Relaxed structures: DyCd2

Films of DyCd2 with (11-20) faces were cut to different thicknesses. Each has the bulk's composition, and bare surfaces. The in-plane lattice was held at the bulk's, and all atoms relaxed.

DyCd2 (P6/mmm), spin-polarized, relaxed in PBEsol:
{"group": "P6/mmm", "cell": {"a": 4.92, "c": 3.373}, "sites": [["Cd", "2d", "1/3", "2/3", 0.5], ["Dy", "1a", 0, 0, 0]]}

DyCd2 (P6/mmm), spin-polarized, relaxed in r2SCAN:
{"group": "P6/mmm", "cell": {"a": 4.955, "c": 3.525}, "sites": [["Cd", "2d", "1/3", "2/3", 0.5], ["Dy", "1a", 0, 0, 0]]}

The (11-20) surface of DyCd2 (P6/mmm), 4.9 Å film, spin-polarized, relaxed in PBEsol:
6
Lattice="3.3726 0 0 0 8.5226 0 0 0 15.4629" pbc="T T F"
Cd 1.686 1.49 6.313
Cd 1.686 7.032 6.313
Dy 0 4.261 6.912
Dy 0 0 8.551
Cd 1.686 2.771 9.15
Cd 1.686 5.752 9.15

The (11-20) surface of DyCd2 (P6/mmm), 4.9 Å film, spin-polarized, relaxed in r2SCAN:
6
Lattice="3.5251 0 0 0 8.5828 0 0 0 15.4629" pbc="T T F"
Cd 1.763 1.487 6.324
Cd 1.763 7.096 6.324
Dy 0 4.291 6.852
Dy 0 0 8.611
Cd 1.763 2.804 9.139
Cd 1.763 5.778 9.139

The (11-20) surface of DyCd2 (P6/mmm), 7.4 Å film, spin-polarized, relaxed in PBEsol:
9
Lattice="3.3726 0 0 0 8.5226 0 0 0 17.9259" pbc="T T F"
Cd 1.686 1.42 6.439
Cd 1.686 7.103 6.439
Dy 0 4.261 6.603
Dy 0 0 8.963
Cd 1.686 2.827 8.963
Cd 1.686 5.696 8.963
Dy 0 4.261 11.323
Cd 1.686 1.42 11.487
Cd 1.686 7.103 11.487

The (11-20) surface of DyCd2 (P6/mmm), 9.9 Å film, spin-polarized, relaxed in PBEsol:
12
Lattice="3.3726 0 0 0 8.5226 0 0 0 20.3888" pbc="T T F"
Cd 1.686 1.435 6.425
Cd 1.686 7.087 6.425
Dy 0 4.261 6.599
Dy 0 0 8.891
Cd 1.686 2.85 8.992
Cd 1.686 5.672 8.992
Cd 1.686 1.411 11.397
Cd 1.686 7.112 11.397
Dy 0 4.261 11.497
Dy 0 0 13.79
Cd 1.686 2.826 13.963
Cd 1.686 5.697 13.963
